Ag6AlSn (Pmm2)

This crystal was modelled from Ag6InBi (Pmm2; itself made from Ag3Sn by substitution) by replacing In by Al, then replacing Bi by Sn.

How was it computed?
The geometry is from PBE (our DFT code, 420 eV cutoff) under symmetry constraints. Values from the machine-learned potential MACE-MPA-0 follow a separate relaxation.

Computing times, on virtual CPUs of a shared Intel Xeon (Granite Rapids) server
Method | k-points | One run
PBE (our DFT code) | 9×6×8 | 4.4 min on 1 CPU
r2SCAN+rVV10 (our DFT code) | 9×6×8 | 4.4 min on 1 CPU
MACE-MPA-0 | n/a | under 1 s on 1 CPU
One run is the wall time to compute the 8-atom cell from scratch, at fixed geometry with those k-points, plus any analysis of its bands, orbitals and charges, which differs between methods.

The density of states is a broadened average over interpolated bands, and can be 20% or more from the value at the Fermi level itself.

What does the calculation predict?
Formation energy (eV/atom): PBE gives −0.034, MACE-MPA-0 gives −0.031
Volume per atom (Å³): PBE gives 18.30, MACE-MPA-0 gives 18.30
Bulk modulus (GPa): MACE-MPA-0 gives 74
Density of states at E_F (states/eV per atom): PBE gives 0.29

It has no band gap in PBE. Local-orbital LDA in the program SIESTA disagrees on the volume per atom, giving 16.62 Å³.

What is known of its stability?
At 0 K, MACE-MPA-0 finds no imaginary vibration in a supercell of 64 atoms.

Where are the atoms?
The crystal is orthorhombic (Pmm2). Its primitive cell in POSCAR format:
Ag6AlSn
1.0
0 0 -4.7446
6.0245 0 0
0 -5.1213 0
Ag Al Sn
6 1 1
Direct
0.5 0 0.3437
0 0.5 0.673
0 0.2402 0.1636
0.5 0.2392 0.8295
0 0.7598 0.1636
0.5 0.7608 0.8295
0 0 0.6731
0.5 0.5 0.324